Relaxed structures: HfPtSi

The amount of Ag in HfPtSi was varied, by putting it in place of one Pt atom in cells of 24 and 12 atoms. In each cell the atoms and the lattice relaxed.

Ag substituting for Pt in HfPtSi (Pnma), 12.5% Ag, relaxed in PBEsol (VASP):
24
Lattice="-6.5266 3.8771 0.0122 6.5266 3.8771 -0.0122 0.0141 -3.8771 -7.5141" pbc="T T T"
Ag 4.25 -0.969 -7.057
Pt -2.31 -0.969 -7.008
Si 1.689 -0.969 -6.585
Si 1.689 2.908 -6.598
Hf -0.16 -2.89 -6.169
Hf -0.16 0.952 -6.169
Hf -3.436 0.973 -5.073
Hf 3.09 0.966 -5.085
Si -1.565 -0.969 -4.673
Si -1.537 2.908 -4.652
Pt 0.944 -0.969 -4.236
Pt 0.976 2.908 -4.24
Pt -0.933 0.967 -3.28
Pt -0.933 4.848 -3.28
Si 1.571 0.965 -2.829
Si 1.571 4.851 -2.829
Hf 3.444 2.908 -2.454
Hf -3.093 2.908 -2.416
Hf 0.198 2.908 -1.347
Hf 0.157 6.785 -1.345
Si -1.693 1 -0.951
Si -1.693 4.815 -0.951
Pt -4.211 4.842 -0.464
Pt 2.315 4.851 -0.476

Ag substituting for Pt in HfPtSi (Pnma), 25% Ag, relaxed in PBEsol (VASP):
12
Lattice="0 -3.8937 0 -6.5293 0 0.0221 0.0256 0 -7.5343" pbc="T T T"
Ag -2.27 -0.973 -7.042
Si -4.85 -0.973 -6.592
Hf -0.147 -2.92 -6.169
Hf -3.435 -2.92 -5.066
Si -1.536 -0.973 -4.653
Pt -5.548 -0.973 -4.225
Pt -0.916 -2.92 -3.301
Si -4.947 -2.92 -2.814
Hf -3.083 -0.973 -2.437
Hf -6.351 -0.973 -1.345
Si -1.7 -2.92 -0.978
Pt -4.237 -2.92 -0.451
